Sn3CSi12 (Fmm2)

Sn3CSi12 was modelled from GeSi3 (P-4m2; itself made from Si by substitution) by replacing Ge by C, then replacing 75% of the C by Sn in an ordered pattern.

Method
Structure relaxed by r2SCAN in the program VASP. Also run on that structure: the hybrid HSE06 (VASP). Relaxed separately: PBEsol (GPAW).

Computing times, on virtual CPUs of a shared AMD EPYC server
Method | k-points | One run
r2SCAN (VASP) | 6×6×6 | not given
r2SCAN (GPAW) | 6×6×6 | 32 min on 8 CPUs
PBEsol (GPAW) | 6×6×6 | 10 min on 8 CPUs
HSE06 (VASP) | 4×4×4 | not given
One run is the wall time to compute the 16-atom cell from scratch, at fixed geometry with those k-points, plus any analysis of its bands, orbitals and charges, which differs between methods.

The formation energy's elemental references include diamond-cubic C.

Structure
The crystal is orthorhombic (Fmm2). Its primitive cell in POSCAR format:
Sn3CSi12
1.0
-3.8924 3.8966 0
-3.8924 -3.8966 0
3.8924 0 10.9487
Si Sn C
12 3 1
Direct
0.2124 0.8164 0.5288
0.8164 0.2124 0.5288
0.3296 0.3296 0.7466
0.917 0.917 0.7466
0.9792 0.5114 0.9906
0.5114 0.9792 0.9906
0.6837 0.1837 0.8673
0.1837 0.6837 0.8673
0.1342 0.1342 0.2338
0.5997 0.5997 0.2338
0.8139 0.8139 0.1279
0.2993 0.2993 0.0986
0.4414 0.9414 0.3828
0.9414 0.4414 0.3828
0.5666 0.5666 0.6332
0.0703 0.0703 0.6405

Stability
At 0 K, the machine-learned potential PET-MAD-S 1.6 finds no imaginary vibration in a supercell of 64 atoms. In r2SCAN it is unstable against its elements.

Properties
Band gap (eV): r2SCAN gives 0.37, HSE06 gives 0.72, PBEsol gives 0.10
Formation energy (eV/atom): r2SCAN gives 0.178, PBEsol gives 0.160
Volume per atom (Å³): r2SCAN gives 20.76, PBEsol gives 20.61
Harmonic-mean electron mass (m_e): r2SCAN gives 0.270

In r2SCAN the gap is indirect; the valence edge is mainly Si p and Sn p; the conduction edge is mainly Si p and Sn s.